Relaxed structures: Au3AgZn4

Films of Au3AgZn4 with (11-20) faces were cut to different thicknesses. Each has the bulk's composition, and bare surfaces. Indices refer to the conventional cell of the ordered crystal (R-3m). On the cubic axes of the simpler crystal in which Ag and Au aren't told apart, (11-20) is of the type {110}. The in-plane lattice was held at the bulk's, and all atoms relaxed.

Au3AgZn4 (R-3m), relaxed in PBEsol:
{"group": "R-3m", "cell": {"a": 4.419, "c": 21.66}, "sites": [["Ag", "3a", 0, 0, 0], ["Au", "3b", 0, 0, 0.5], ["Au", "6c", 0, 0, 0.2534], ["Zn", "6c", 0, 0, 0.1266], ["Zn", "6c", 0, 0, 0.3766]]}

The (11-20) surface of Au3AgZn4 (R-3m), 4.4 Å film, relaxed in r2SCAN:
16
Lattice="7.7127 -0.0041 0 -2.5626 7.2675 0 0 0 15.2088" pbc="T T F"
Au 3.856 -0.002 6.364
Zn 6.429 0.732 6.397
Ag -1.281 3.634 6.355
Zn -1.279 6.532 6.397
Au 1.071 1.942 6.464
Zn 3.752 2.66 6.538
Zn 1.398 4.604 6.538
Au 4.079 5.321 6.464
Zn 2.68 0.97 8.671
Au 5.36 1.687 8.745
Au -0.21 5.576 8.745
Zn 2.471 6.294 8.671
Zn 0.003 2.898 8.811
Au 2.575 3.632 8.845
Zn 5.147 4.366 8.811
Ag 0 0 8.854

The (11-20) surface of Au3AgZn4 (R-3m), 4.4 Å film, relaxed in PBEsol:
16
Lattice="7.6577 -0.0053 0 -2.5454 7.2189 0 0 0 15.2088" pbc="T T F"
Au 3.829 -0.003 6.395
Zn 6.382 0.758 6.393
Ag -1.273 3.609 6.426
Zn -1.27 6.456 6.393
Au 1.1 1.907 6.501
Zn 3.746 2.65 6.535
Zn 1.366 4.564 6.535
Au 4.012 5.307 6.501
Zn 2.639 0.954 8.674
Au 5.285 1.697 8.707
Au -0.172 5.516 8.707
Zn 2.473 6.259 8.674
Ag 0 0 8.783
Zn 0.003 2.846 8.815
Au 2.556 3.607 8.814
Zn 5.109 4.368 8.815

The (11-20) surface of Au3AgZn4 (R-3m), 6.6 Å film, relaxed in r2SCAN:
24
Lattice="7.7127 -0.0041 0 -2.5626 7.2675 0 0 0 17.4177" pbc="T T F"
Ag -1.281 3.634 6.308
Zn 6.402 0.783 6.371
Zn -1.252 6.481 6.371
Au 3.856 -0.002 6.518
Zn 3.813 2.653 6.483
Zn 1.337 4.61 6.483
Au 1.091 1.92 6.566
Au 4.06 5.343 6.566
Ag 0 0 8.709
Zn 2.605 0.986 8.709
Au 5.314 1.691 8.709
Zn -0.061 2.921 8.709
Au 2.575 3.632 8.709
Zn 5.211 4.343 8.709
Au -0.164 5.573 8.709
Zn 2.545 6.278 8.709
Au 3.856 -0.002 10.9
Au 1.091 1.92 10.852
Zn 3.813 2.653 10.935
Zn 1.337 4.61 10.935
Au 4.06 5.343 10.852
Zn 6.402 0.783 11.047
Zn -1.252 6.481 11.047
Ag -1.281 3.634 11.11

The (11-20) surface of Au3AgZn4 (R-3m), 6.6 Å film, relaxed in PBEsol:
24
Lattice="7.6577 -0.0053 0 -2.5454 7.2189 0 0 0 17.4177" pbc="T T F"
Zn 6.363 0.8 6.398
Ag -1.273 3.609 6.392
Zn -1.25 6.414 6.398
Au 3.829 -0.003 6.549
Zn 3.788 2.648 6.484
Zn 1.325 4.566 6.484
Au 1.121 1.887 6.581
Au 3.992 5.327 6.581
Ag 0 0 8.709
Zn 2.574 0.967 8.709
Au 5.242 1.702 8.709
Zn -0.049 2.859 8.709
Au 2.556 3.607 8.709
Zn 5.161 4.354 8.709
Au -0.129 5.512 8.709
Zn 2.539 6.247 8.709
Au 1.121 1.887 10.837
Au 3.992 5.327 10.837
Au 3.829 -0.003 10.869
Zn 3.788 2.648 10.934
Zn 1.325 4.566 10.934
Zn 6.363 0.8 11.02
Ag -1.273 3.609 11.026
Zn -1.25 6.414 11.02

The (11-20) surface of Au3AgZn4 (R-3m), 11.0 Å film, relaxed in r2SCAN:
40
Lattice="7.7127 -0.0041 0 -2.5626 7.2675 0 0 0 21.8353" pbc="T T F"
Zn 6.416 0.762 6.358
Ag -1.281 3.634 6.399
Zn -1.266 6.501 6.358
Au 3.856 -0.002 6.507
Au 1.113 1.897 6.456
Zn 3.707 2.691 6.491
Zn 1.443 4.573 6.491
Au 4.037 5.366 6.456
Au 5.291 1.77 8.642
Au -0.141 5.493 8.642
Ag 0 0 8.739
Zn 2.604 0.966 8.666
Zn 0.033 2.813 8.666
Zn 5.118 4.45 8.666
Zn 2.546 6.297 8.666
Au 2.575 3.632 8.876
Au 3.856 -0.002 10.918
Zn 6.366 0.873 10.918
Au 1.162 1.814 10.918
Zn 3.912 2.626 10.918
Ag -1.281 3.634 10.918
Zn 1.238 4.638 10.918
Au 3.988 5.449 10.918
Zn -1.216 6.391 10.918
Au 2.575 3.632 12.959
Ag 0 0 13.096
Zn 2.604 0.966 13.169
Au 5.291 1.77 13.193
Zn 0.033 2.813 13.169
Zn 5.118 4.45 13.169
Au -0.141 5.493 13.193
Zn 2.546 6.297 13.169
Au 3.856 -0.002 15.328
Zn 3.707 2.691 15.345
Zn 1.443 4.573 15.345
Au 1.113 1.897 15.38
Ag -1.281 3.634 15.436
Au 4.037 5.366 15.38
Zn 6.416 0.762 15.477
Zn -1.266 6.501 15.477

The (11-20) surface of Au3AgZn4 (R-3m), 11.0 Å film, relaxed in PBEsol:
40
Lattice="7.6577 -0.0053 0 -2.5454 7.2189 0 0 0 21.8353" pbc="T T F"
Zn 6.366 0.799 6.393
Zn -1.254 6.414 6.393
Au 3.829 -0.003 6.527
Au 1.144 1.859 6.521
Zn 3.724 2.678 6.493
Ag -1.273 3.609 6.466
Zn 1.388 4.536 6.493
Au 3.968 5.354 6.521
Ag 0 0 8.734
Zn 2.582 0.943 8.683
Au 5.219 1.769 8.684
Zn 0.021 2.771 8.697
Zn 5.091 4.443 8.697
Au -0.106 5.444 8.684
Zn 2.53 6.27 8.683
Au 2.556 3.607 8.835
Au 3.829 -0.003 10.918
Zn 6.347 0.87 10.918
Au 1.191 1.802 10.918
Zn 3.861 2.636 10.918
Ag -1.273 3.609 10.918
Zn 1.251 4.578 10.918
Au 3.922 5.412 10.918
Zn -1.234 6.343 10.918
Au 2.556 3.607 13
Ag 0 0 13.101
Zn 0.021 2.771 13.138
Zn 5.091 4.443 13.138
Zn 2.582 0.943 13.152
Au 5.219 1.769 13.151
Au -0.106 5.444 13.151
Zn 2.53 6.27 13.152
Au 3.829 -0.003 15.309
Au 1.144 1.859 15.314
Zn 3.724 2.678 15.342
Zn 1.388 4.536 15.342
Au 3.968 5.354 15.314
Zn 6.366 0.799 15.442
Ag -1.273 3.609 15.37
Zn -1.254 6.414 15.442
